Relaxed structures: BaIn3Bi

Films of BaIn3Bi with (100) faces were cut to different thicknesses. Each has the bulk's composition, and bare surfaces. The in-plane lattice was held at the bulk's, and all atoms relaxed.

BaIn3Bi (I4mm), relaxed in r2SCAN:
{"group": "I4mm", "cell": {"a": 4.932, "c": 13.622}, "sites": [["Ba", "2a", 0, 0, 0.999], ["Bi", "2a", 0, 0, 0.4017], ["In", "2a", 0, 0, 0.6298], ["In", "4b", 0, 0.5, 0.2474]]}

The (100) surface of BaIn3Bi (I4mm), 4.9 Å film, relaxed in PBEsol (doubtful: the cells may differ in a second way, such as a distortion that only some of them made, so their differences needn't come from the stated change):
10
Lattice="4.8805 0 0 0 13.3958 0 0 0 15.4402" pbc="T T F"
In 0 3.048 5.528
Bi 2.44 1.17 6.254
Ba 2.44 7.294 6.689
In 0 10.064 6.97
In 2.44 11.575 7.392
In 0 4.877 8.048
In 2.44 3.367 8.47
Ba 0 0.596 8.752
Bi 0 7.868 9.187
In 2.44 9.746 9.913

The (100) surface of BaIn3Bi (I4mm), 4.9 Å film, relaxed in r2SCAN (doubtful: the cells may differ in a second way, such as a distortion that only some of them made, so their differences needn't come from the stated change):
10
Lattice="4.9314 0 0 0 13.6251 0 0 0 15.4402" pbc="T T F"
In 0 3.04 5.414
Bi 2.466 1.217 6.295
Ba 2.466 7.427 6.677
In 0 10.291 6.956
In 2.466 11.746 7.427
In 0 4.933 8.013
In 2.466 3.478 8.485
Ba 0 0.614 8.763
Bi 0 8.029 9.146
In 2.466 9.852 10.026

The (100) surface of BaIn3Bi (I4mm), 7.3 Å film, relaxed in PBEsol (doubtful: the cells may differ in a second way, such as a distortion that only some of them made, so their differences needn't come from the stated change):
15
Lattice="4.8805 0 0 0 13.3958 0 0 0 17.8805" pbc="T T F"
In 0 3.527 6.326
In 0 9.777 6.334
In 2.44 11.539 6.362
Bi 2.44 1.637 6.575
Ba 2.44 6.63 6.635
In 2.44 3.456 8.94
In 0 5.065 8.94
Bi 0 7.973 8.94
In 2.44 10.069 8.94
Ba 0 13.37 8.94
Ba 2.44 6.63 11.246
Bi 2.44 1.637 11.305
In 0 9.777 11.546
In 2.44 11.539 11.519
In 0 3.527 11.555

The (100) surface of BaIn3Bi (I4mm), 7.3 Å film, relaxed in r2SCAN (doubtful: the cells may differ in a second way, such as a distortion that only some of them made, so their differences needn't come from the stated change):
15
Lattice="4.9314 0 0 0 13.6251 0 0 0 17.8805" pbc="T T F"
In 0 3.644 6.255
In 0 9.897 6.3
In 2.466 11.609 6.337
Bi 2.466 1.784 6.571
Ba 2.466 6.77 6.59
In 2.466 3.577 8.94
In 0 5.152 8.94
Bi 0 8.056 8.94
In 2.466 10.161 8.94
Ba 0 13.618 8.94
Bi 2.466 1.784 11.309
Ba 2.466 6.77 11.29
In 2.466 11.609 11.544
In 0 3.644 11.626
In 0 9.897 11.581

The (100) surface of BaIn3Bi (I4mm), 9.8 Å film, relaxed in PBEsol (doubtful: the cells may differ in a second way, such as a distortion that only some of them made, so their differences needn't come from the stated change):
20
Lattice="4.8805 0 0 0 13.3958 0 0 0 20.3207" pbc="T T F"
In 0 3.845 6.331
In 2.44 11.497 6.299
Bi 2.44 1.9 6.394
In 0 9.527 6.442
Ba 2.44 6.635 6.882
Ba 0 0.022 8.493
In 2.44 9.86 8.667
In 2.44 3.459 8.884
In 0 4.953 9.336
Bi 0 7.909 9.292
Bi 2.44 1.211 11.029
In 2.44 11.651 10.985
In 0 10.156 11.437
In 0 3.162 11.653
Ba 2.44 6.72 11.828
Ba 0 13.333 13.439
In 2.44 2.829 13.878
Bi 0 8.598 13.927
In 0 4.799 14.022
In 2.44 10.543 13.99
